Relaxed structures: In2Ga3P2As3

One point defect at a time was put into In2Ga3P2As3: P-on-Ga antisite (next to 1 As and 3 P); Ga vacancy (next to 2 As and 2 P); As-on-Ga antisite (next to 2 As and 2 P). The perfect cell has 30 atoms. Its lattice was held, and the atoms relaxed.

A neutral P-on-Ga antisite (next to 1 As and 3 P) in In2Ga3P2As3 (Cm), 30-atom cell, relaxed in PBEsol (VASP):
30
Lattice="6.7195 -6.0856 0.0029 6.7195 6.0856 0.0029 -4.8832 0 8.6693" pbc="T T T"
As 7.391 -4.056 1.319
As 7.389 0 1.324
As 7.391 4.056 1.319
Ga 3.052 -2.06 1.742
Ga 9.786 0 1.73
Ga 3.052 2.06 1.742
As 3.609 -4.076 3.043
As 3.564 0 3.027
As 3.609 4.076 3.043
In 6.179 -4.057 3.62
In 6.135 0 3.616
In 6.179 4.057 3.62
P 6.801 -2.022 4.983
P 0.172 0 5.007
P 6.801 2.022 4.983
Ga 2.446 -4.111 5.212
Ga 2.446 4.111 5.212
P 2.482 0 5.255
P 3.096 -2.112 6.312
P 9.868 0 6.326
P 3.096 2.112 6.312
Ga 5.407 -2.029 6.895
Ga -1.268 0 6.938
Ga 5.407 2.029 6.895
As -0.756 -2.043 8.206
As 5.957 0 8.185
As -0.756 2.043 8.206
In 1.843 -2.028 8.523
In 8.573 0 8.518
In 1.843 2.028 8.523

A neutral Ga vacancy (next to 2 As and 2 P) in In2Ga3P2As3 (Cm), 30-atom cell, spin-polarized, relaxed in PBEsol (VASP):
29
Lattice="6.7195 -6.0856 0.0029 6.7195 6.0856 0.0029 -4.8832 0 8.6693" pbc="T T T"
As 7.413 4.057 1.303
As 7.398 -4.04 1.351
As 7.398 -0.017 1.351
Ga 9.82 0.012 1.653
Ga 3.1 2.016 1.65
Ga 3.091 -2.029 1.752
As 3.564 4.057 3.006
As 3.612 -4.065 3.052
As 3.612 0.008 3.052
In 6.128 4.057 3.608
In 6.175 -3.965 3.705
In 6.175 -0.092 3.705
P 0.089 -0.002 4.983
P 6.808 2.031 4.986
P 6.741 -2.029 5.24
Ga 2.378 4.057 5.216
Ga 2.46 -3.991 5.276
Ga 2.46 -0.066 5.276
P 3.359 -2.029 6.341
P 9.84 0.004 6.329
P 3.121 2.025 6.326
Ga -1.292 0.066 6.93
Ga 5.427 1.963 6.933
As 5.899 -0.223 8.041
As -0.821 2.251 8.038
As -0.723 -2.029 8.192
In 1.914 -2.029 8.42
In 8.468 0.018 8.509
In 1.749 2.011 8.506

A neutral As-on-Ga antisite (next to 2 As and 2 P) in In2Ga3P2As3 (Cm), 30-atom cell, relaxed in PBEsol (VASP):
30
Lattice="6.7195 -6.0856 0.0029 6.7195 6.0856 0.0029 -4.8832 0 8.6693" pbc="T T T"
As 7.416 -4.047 1.338
As 7.416 -0.01 1.338
As 7.385 4.057 1.327
Ga 3.047 -2.029 1.723
Ga 9.797 0.001 1.764
Ga 3.077 2.028 1.761
As 3.57 -4.045 3.03
As 3.57 -0.012 3.03
As 3.61 4.057 3.037
In 6.122 -4.066 3.603
In 6.122 0.009 3.603
In 6.159 4.057 3.625
P 6.842 -2.029 4.932
P 0.074 0.012 4.972
P 6.794 2.017 4.975
Ga 2.424 -4.072 5.197
Ga 2.424 0.015 5.197
Ga 2.475 4.057 5.211
P 2.997 -2.029 6.295
P 9.845 0.003 6.315
P 3.125 2.026 6.312
As 5.422 -2.029 6.934
Ga -1.295 -0.028 6.894
Ga 5.424 2.057 6.897
As -0.76 -2.029 8.198
As 6.029 0.117 8.258
As -0.691 1.912 8.255
In 1.908 -6.072 8.534
In 1.834 -2.029 8.55
In 1.908 2.015 8.534
